Computed properties of Pd2RhIn3 (P-3m1)

This crystal was modelled from PdIn (Pm-3m) by replacing 33.3% of the Pd by Pt in an ordered pattern, then replacing Pt by Rh.

Method
Structure relaxed by r2SCAN in a DFT program. Relaxed separately: the hybrid HSE06, PBEsol and the machine-learned potential SevenNet-0.

Computing times, on virtual CPUs of a shared AMD EPYC server
Method | k-points | One run
r2SCAN | 9×9×6 | 37 s on 1 CPU
PBEsol | 9×9×6 | 26 s on 1 CPU
r2SCAN+rVV10 | 9×9×6 | 58 s on 1 CPU
HSE06 | 7×7×5 | 34 s on 4 CPUs
HSE12s | 7×7×5 | 35 s on 4 CPUs
SevenNet-0 | n/a | under 1 s on 1 CPU
One run is the wall time to compute the 6-atom cell from scratch, at fixed geometry with those k-points, plus any analysis of its bands, orbitals and charges, which differs between methods.

HSE06 tends to make a metal's bands too wide and its moments too large, so a GGA is often nearer to measurement. The density of states is a broadened average over interpolated bands, and can be 20% or more from the value at the Fermi level itself.

Structure
Trigonal, P-3m1 (No. 164), with a = 4.596 Å, c = 5.609 Å
Rh 1a (0, 0, 0)
Pd 2d (2/3, 1/3, 0.334)
In 2d (1/3, 2/3, 0.162), 1b (0, 0, 1/2)

Properties
Property | Method and value
Formation energy (eV/atom) | r2SCAN gives −0.531, HSE06 gives −0.669, PBEsol gives −0.477, SevenNet-0 gives −0.491
Volume per atom (Å³) | r2SCAN gives 17.10, HSE06 gives 17.11, PBEsol gives 16.82, SevenNet-0 gives 17.74
Bulk modulus (GPa) | HSE06 gives 142, PBEsol gives 151, SevenNet-0 gives 131
Density of states at E_F (states/eV per atom) | r2SCAN gives 0.44, HSE06 gives 0.42, PBEsol gives 0.48
Shear modulus (GPa) | PBEsol gives 30, SevenNet-0 gives 19
Debye temperature from elasticity (K) | PBEsol gives 220, SevenNet-0 gives 175
Highest phonon at Γ (cm⁻¹) | r2SCAN gives 163, HSE06 gives 160, PBEsol gives 167, SevenNet-0 gives 151

It has no band gap in r2SCAN, and the states at the Fermi level are mainly In p, Rh d and Pd d. It has none in HSE06 or HSE12s either.

Stability
At 0 K, r2SCAN finds no imaginary vibration at the zone centre.